Cubic AuZnAl from first principles

AuZnAl was derived from PtInAl (F-43m; itself made from PtIn2 by substitution) by replacing In by Zn, then replacing Pt by Au.

The geometry is from PBEsol (VASP, 450 eV cutoff) under symmetry constraints. Values from the machine-learned potential MACE-MPA-0 and PBE (GPAW) follow a separate relaxation.

Computing times, on virtual CPUs of a shared server
Method | k-points | One run
PBEsol (VASP) | 10×10×10 | not given
PBE (GPAW) | 10×10×10 | 31 s on 2 CPUs
rSCAN (GPAW) | 10×10×10 | 2 min on 2 CPUs
MACE-MPA-0 | n/a | under 1 s on 1 CPU
One run is the wall time to compute the 3-atom cell from scratch, at fixed geometry with those k-points, plus any analysis of its bands, orbitals and charges, which differs between methods.

The density of states is a broadened average over interpolated bands, and can be 20% or more from the value at the Fermi level itself. The Fermi velocity is from interpolated bands, which at times puts it 10 to 20% too low.

Property | Method and value
Formation energy (eV/atom) | PBEsol gives −0.286, MACE-MPA-0 gives −0.277, PBE gives −0.290
Volume per atom (Å³) | PBEsol gives 17.92, MACE-MPA-0 gives 18.71, PBE gives 18.76
Bulk modulus (GPa) | PBEsol gives 107, MACE-MPA-0 gives 87, PBE gives 92
Density of states at E_F (states/eV per atom) | PBEsol gives 0.34, PBE gives 0.35
Shear modulus (GPa) | PBEsol gives 17, MACE-MPA-0 gives 17, PBE gives 15
Debye temperature from elasticity (K) | PBEsol gives 179, MACE-MPA-0 gives 179, PBE gives 168
Highest phonon at Γ (cm⁻¹) | PBEsol gives 235, MACE-MPA-0 gives 218, PBE gives 219
Mean Fermi velocity (10⁵ m/s) | PBEsol gives 12.0, PBE gives 11.8

It has no band gap in PBEsol.

At 0 K, PBEsol finds no imaginary vibration at the zone centre.

Cubic, F-43m (No. 216), with a = 5.991 Å
Al 4c (1/4, 1/4, 1/4)
Zn 4d (1/4, 1/4, 3/4)
Au 4a (0, 0, 0)